Relaxed structures: Nb2V2B3

In Nb2V2B3, a fraction x of the V atoms was replaced by Zr. Every composition used one cell of 7 atoms with 2 of these sites, and the atoms and the lattice relaxed.

Nb2V2B3 (C2/m), relaxed in r2SCAN-L (VASP):
{"group": "C2/m", "cell": {"a": 10.57, "b": 3.183, "c": 5.288, "beta": 104.05}, "sites": [["B", "2a", 0, 0, 0], ["B", "4i", 0.2484, 0.5, 0.2585], ["Nb", "4i", 0.116, 0.5, 0.852], ["V", "4i", 0.1391, 0, 0.359]]}

Nb2V2B3 (C2/m), relaxed in optB88-vdW (SIESTA):
{"group": "C2/m", "cell": {"a": 10.579, "b": 3.194, "c": 5.304, "beta": 103.85}, "sites": [["B", "2a", 0, 0, 0], ["B", "4i", 0.2479, 0.5, 0.2584], ["Nb", "4i", 0.1166, 0.5, 0.8526], ["V", "4i", 0.1382, 0, 0.3603]]}

Nb2ZrVB3 (Cm), relaxed in PBEsol (our DFT code):
{"group": "Cm", "cell": {"a": 10.593, "b": 3.241, "c": 5.489, "beta": 98.64}, "sites": [["B", "2a", 0.2571, 0.5, 0.2621], ["B", "2a", 0.2584, 0, 0.7509], ["B", "2a", 0.4956, 0.5, 0.9712], ["Nb", "2a", 0.1317, 0.5, 0.8896], ["Nb", "2a", 0.3757, 0, 0.115], ["V", "2a", 0.3629, 0.5, 0.6294], ["Zr", "2a", 0.1185, 0, 0.3818]]}

Nb2ZrVB3 (Cm), relaxed in r2SCAN-L (VASP):
{"group": "Cm", "cell": {"a": 10.683, "b": 3.271, "c": 5.539, "beta": 98.73}, "sites": [["B", "2a", 0.2577, 0.5, 0.2617], ["B", "2a", 0.2584, 0, 0.7515], ["B", "2a", 0.4958, 0.5, 0.9703], ["Nb", "2a", 0.1313, 0.5, 0.891], ["Nb", "2a", 0.3758, 0, 0.1143], ["V", "2a", 0.3616, 0.5, 0.6299], ["Zr", "2a", 0.1193, 0, 0.3813]]}

Nb2ZrVB3 (Cm), relaxed in HSE06 (our DFT code):
{"group": "Cm", "cell": {"a": 10.643, "b": 3.25, "c": 5.507, "beta": 98.93}, "sites": [["B", "2a", 0.2582, 0.5, 0.2631], ["B", "2a", 0.2588, 0, 0.7506], ["B", "2a", 0.4954, 0.5, 0.9706], ["Nb", "2a", 0.1307, 0.5, 0.8916], ["Nb", "2a", 0.3755, 0, 0.1142], ["V", "2a", 0.3613, 0.5, 0.6303], ["Zr", "2a", 0.1201, 0, 0.3796]]}

Nb2ZrVB3 (Cm), relaxed in optB88-vdW (SIESTA):
{"group": "Cm", "cell": {"a": 10.711, "b": 3.272, "c": 5.551, "beta": 98.72}, "sites": [["B", "2a", 0.2569, 0.5, 0.2619], ["B", "2a", 0.2585, 0, 0.7509], ["B", "2a", 0.4958, 0.5, 0.9715], ["Nb", "2a", 0.1314, 0.5, 0.8896], ["Nb", "2a", 0.3758, 0, 0.1153], ["V", "2a", 0.3629, 0.5, 0.629], ["Zr", "2a", 0.1186, 0, 0.3819]]}

Nb2Zr2B3 (C2/m), relaxed in PBEsol (our DFT code):
{"group": "C2/m", "cell": {"a": 10.915, "b": 3.242, "c": 5.822, "beta": 98.4}, "sites": [["B", "2a", 0, 0, 0], ["B", "4i", 0.2458, 0, 0.7577], ["Nb", "4i", 0.1293, 0.5, 0.8963], ["Zr", "4i", 0.1254, 0, 0.3789]]}

Nb2Zr2B3 (C2/m), relaxed in HSE06 (our DFT code):
{"group": "C2/m", "cell": {"a": 10.968, "b": 3.253, "c": 5.855, "beta": 98.33}, "sites": [["B", "2a", 0, 0, 0], ["B", "4i", 0.2453, 0, 0.7586], ["Nb", "4i", 0.1294, 0.5, 0.8981], ["Zr", "4i", 0.1271, 0, 0.3784]]}

Nb2Zr2B3 (C2/m), relaxed in optB88-vdW (SIESTA):
{"group": "C2/m", "cell": {"a": 11.022, "b": 3.276, "c": 5.873, "beta": 98.29}, "sites": [["B", "2a", 0, 0, 0], ["B", "4i", 0.2465, 0, 0.7579], ["Nb", "4i", 0.1293, 0.5, 0.8961], ["Zr", "4i", 0.1253, 0, 0.3797]]}
